Crystal record: K5Na3S4 (P-43m)

This crystal was built from Na2S (Fm-3m) by replacing 62.5% of the Na by K in an ordered pattern.

We optimised the atoms and lattice with plane-wave PBEsol in VASP, keeping the symmetry. We then ran the hybrid HSE06 (Quantum ESPRESSO) on the result.

Computing times, on virtual CPUs of a shared Intel Xeon server
Method | k-points | One run
PBEsol (VASP) | 4×4×4 | not given
r2SCAN+D4 (VASP) | 4×4×4 | not given
HSE06 (Quantum ESPRESSO) | 2×2×2 | 3.7 min on 12 CPUs
One run is the wall time to compute the 12-atom cell from scratch, at fixed geometry with those k-points, plus any analysis of its bands, orbitals and charges, which differs between methods.

The formation energy's elemental references include the S8 molecule. The thermal expansion is from quasi-harmonic theory to first order, for the perfect crystal. Against 85 measured crystals, PBEsol's mean coefficient was typically 8% off in insulators and 12% in metals, mostly too low, and one time in ten a quarter off or more. The phonons were computed in supercells, with k-meshes of their own. The learned potential's expansion is only a rough guide: typically 10% off PBEsol's, and at times a third or more.

The crystal is cubic (P-43m). Its primitive cell in extended XYZ format, in Å:
12
Lattice="-7.0712 0 0 0 0 -7.0712 0 -7.0712 0" pbc="T T T"
K -5.303 -5.303 -5.303
K -5.303 -1.768 -1.768
K -1.768 -1.768 -5.303
K -1.768 -5.303 -1.768
K -1.768 -1.768 -1.768
Na -1.768 -5.303 -5.303
Na -5.303 -5.303 -1.768
Na -5.303 -1.768 -5.303
S -7.031 -7.031 -7.031
S -7.031 -3.576 -3.576
S -3.576 -3.576 -7.031
S -3.576 -7.031 -3.576

Property | Method and value
Band gap (eV) | PBEsol gives 2.29, HSE06 gives 3.30
Formation energy (eV/atom) | PBEsol gives −1.027
Volume per atom (Å³) | PBEsol gives 29.46
Mean linear thermal expansion coefficient at 300 K (10⁻⁶/K) | PBEsol gives 30.0

In PBEsol the valence edge is mainly S p; the conduction edge is mainly S s and Na s.

At 0 K, PBEsol finds no imaginary vibration at the zone centre. Its PBEsol energy of mixing from Na2S and K2S in the Fm-3m structure is +45 meV/atom.